Relaxed structures: AgC4N3

In AgC4N3, one Ag atom in 4 was replaced by Cl, Y or Gd. All runs used one cell of 32 atoms, in which the atoms and the lattice relaxed.

Cl substituting for Ag in AgC4N3 (Ima2), 1 in 4, relaxed in HSE06+D3 (VASP):
32
Lattice="0.0223 -0.0417 -6.4806 -7.8171 0.0174 0.0272 -0.0202 10.2412 0.0569" pbc="T T T"
Ag -5.792 8.671 -6.158
C -1.932 6.316 -5.762
C -5.828 3.883 -5.69
C -3.169 6.765 -5.285
C -0.726 6.674 -5.167
C -7.027 3.534 -5.054
C -4.604 3.592 -5.075
N -4.224 7.107 -4.944
N -1.864 0.034 -4.685
N -5.777 0.097 -4.746
N -7.509 6.969 -4.684
N -0.197 3.241 -4.546
N -3.613 3.346 -4.534
C -5.8 0.611 -3.709
C -1.917 9.688 -3.631
Ag -1.895 3.713 -3.147
Cl -6.422 6 -2.706
C -5.813 1.258 -2.468
C -1.964 8.994 -2.423
C -3.199 8.651 -1.865
C -4.614 1.548 -1.822
C -7.016 1.568 -1.839
C -0.783 8.737 -1.718
N -1.903 4.894 -1.372
N -4.221 8.379 -1.387
N -3.616 1.81 -1.29
N -0.195 1.834 -1.341
N -6.05 5.333 -1.299
N -7.627 8.553 -1.095
C -5.919 4.664 -0.361
C -1.926 5.558 -0.423
Ag -1.887 1.22 0.009

Cl substituting for Ag in AgC4N3 (Ima2), 1 in 4, relaxed in rVV10 (our DFT code):
32
Lattice="0.051 -0.1067 -6.5243 -7.8394 0.028 0.062 -0.0359 9.6769 0.1646" pbc="T T T"
Ag -5.803 8.088 -6.024
C -1.902 5.857 -5.754
C -5.809 3.527 -5.649
C -3.138 6.251 -5.199
C -4.566 3.152 -5.095
C -0.68 6.144 -5.145
C -7.026 3.159 -5.031
N -4.202 6.55 -4.813
N -7.453 6.423 -4.653
N -1.896 9.455 -4.702
N -5.791 -0.046 -4.601
N -0.219 2.847 -4.626
N -3.535 2.86 -4.633
C -5.82 0.518 -3.579
C -1.95 9.013 -3.62
Ag -1.881 3.411 -3.158
Cl -6.486 5.702 -2.623
C -5.829 1.255 -2.379
C -2.007 8.482 -2.327
C -7.043 1.623 -1.789
C -4.61 1.602 -1.785
C -3.249 8.213 -1.722
C -0.819 8.299 -1.595
N -1.938 4.818 -1.534
N -0.233 1.929 -1.396
N -3.569 1.911 -1.339
N -4.275 8.001 -1.201
N -6.051 5.367 -0.98
N -7.671 8.187 -0.922
C -1.948 5.323 -0.48
C -5.927 4.474 -0.207
Ag -1.877 1.209 -0.001

Cl substituting for Ag in AgC4N3 (Ima2), 1 in 4, relaxed in r2SCAN+D3(BJ) (our DFT code):
32
Lattice="0.043 -0.116 -6.4812 -7.7746 0.0316 0.0524 -0.0399 9.6144 0.1784" pbc="T T T"
Ag -5.77 8.001 -5.946
C -1.901 5.807 -5.738
C -5.768 3.496 -5.599
C -3.125 6.183 -5.172
C -4.528 3.118 -5.061
C -0.681 6.094 -5.139
C -6.979 3.123 -4.989
N -4.176 6.47 -4.769
N -7.397 6.364 -4.66
N -1.902 9.397 -4.656
N -3.501 2.818 -4.619
N -0.228 2.804 -4.583
N -5.8 9.553 -4.381
C -5.779 0.507 -3.55
C -1.951 8.968 -3.58
Ag -1.876 3.349 -3.12
Cl -6.413 5.643 -2.567
C -5.779 1.252 -2.365
C -2 8.451 -2.288
C -6.981 1.631 -1.778
C -4.561 1.601 -1.789
C -3.231 8.178 -1.681
N -1.942 4.807 -1.555
C -0.814 8.269 -1.568
N -3.523 1.908 -1.36
N -0.225 1.941 -1.378
N -4.246 7.964 -1.16
N -6.025 5.309 -0.978
N -7.605 8.165 -0.916
C -1.945 5.299 -0.505
C -5.887 4.441 -0.194
Ag -1.861 1.218 -0.001

Cl substituting for Ag in AgC4N3 (Ima2), 1 in 4, relaxed in r2SCAN+rVV10 (our DFT code):
32
Lattice="0.0495 -0.1263 -6.4827 -7.7685 0.0371 0.0603 -0.0473 9.4893 0.1954" pbc="T T T"
Ag -5.765 7.88 -5.914
C -1.897 5.714 -5.743
C -5.76 3.423 -5.58
C -3.124 6.072 -5.169
C -0.678 5.991 -5.137
C -6.974 3.048 -4.977
C -4.518 3.039 -5.047
N -4.179 6.344 -4.763
N -1.905 9.221 -4.669
N -3.486 2.734 -4.618
N -0.236 2.723 -4.593
N -7.387 6.259 -4.644
N -5.803 9.387 -4.31
C -1.954 8.829 -3.576
C -5.778 0.485 -3.507
Ag -1.867 3.293 -3.119
Cl -6.408 5.57 -2.552
C -5.778 1.257 -2.337
C -2.002 8.351 -2.269
C -6.982 1.646 -1.76
C -4.558 1.618 -1.772
C -3.232 8.095 -1.652
N -1.937 4.796 -1.595
C -0.814 8.176 -1.549
N -3.515 1.932 -1.356
N -0.236 1.957 -1.382
N -4.247 7.895 -1.124
N -6.019 5.254 -0.953
N -7.597 8.082 -0.889
C -1.943 5.253 -0.527
C -5.882 4.382 -0.172
Ag -1.863 1.225 0.008
